Relaxed structures: SnSiGe2

In SnSiGe2, every Sn atom was replaced by Zr, Ta or Pb. Each began in the structure of SnSiGe2, and the atoms and the lattice relaxed within its symmetry.

ZrSiGe2 (P3m1), unstable to distortion according to a learned potential, relaxed in PBEsol (GPAW):
{"group": "P3m1", "cell": {"a": 4.001, "c": 14.257}, "sites": [["Ge", "1b", "1/3", "2/3", 0.4802], ["Ge", "1c", "2/3", "1/3", 0.0416], ["Ge", "1c", "2/3", "1/3", 0.5386], ["Ge", "1c", "2/3", "1/3", 0.7171], ["Si", "1b", "1/3", "2/3", 0.7686], ["Si", "1c", "2/3", "1/3", 0.2074], ["Zr", "1b", "1/3", "2/3", 0.2919], ["Zr", "1b", "1/3", "2/3", 0.9546]]}

TaSiGe2 (P3m1), unstable to distortion according to a learned potential, relaxed in PBEsol (GPAW):
{"group": "P3m1", "cell": {"a": 3.756, "c": 14.688}, "sites": [["Ge", "1b", "1/3", "2/3", 0.4667], ["Ge", "1c", "2/3", "1/3", 0.0412], ["Ge", "1c", "2/3", "1/3", 0.5452], ["Ge", "1c", "2/3", "1/3", 0.7141], ["Si", "1b", "1/3", "2/3", 0.7808], ["Si", "1c", "2/3", "1/3", 0.2079], ["Ta", "1b", "1/3", "2/3", 0.2913], ["Ta", "1b", "1/3", "2/3", 0.9528]]}

PbSiGe2 (P3m1), relaxed in PBEsol (GPAW):
{"group": "P3m1", "cell": {"a": 4.16, "c": 13.866}, "sites": [["Ge", "1b", "1/3", "2/3", 0.4822], ["Ge", "1c", "2/3", "1/3", 0.0399], ["Ge", "1c", "2/3", "1/3", 0.5367], ["Ge", "1c", "2/3", "1/3", 0.7166], ["Pb", "1b", "1/3", "2/3", 0.2858], ["Pb", "1b", "1/3", "2/3", 0.9596], ["Si", "1b", "1/3", "2/3", 0.767], ["Si", "1c", "2/3", "1/3", 0.212]]}

PbSiGe2 (P3m1), held on the lattice of SnSiGe2, relaxed in PBEsol (GPAW):
{"group": "P3m1", "cell": {"a": 4.113, "c": 13.583}, "sites": [["Ge", "1b", "1/3", "2/3", 0.4832], ["Ge", "1c", "2/3", "1/3", 0.0394], ["Ge", "1c", "2/3", "1/3", 0.5364], ["Ge", "1c", "2/3", "1/3", 0.7172], ["Pb", "1b", "1/3", "2/3", 0.2866], ["Pb", "1b", "1/3", "2/3", 0.9587], ["Si", "1b", "1/3", "2/3", 0.7657], ["Si", "1c", "2/3", "1/3", 0.2127]]}
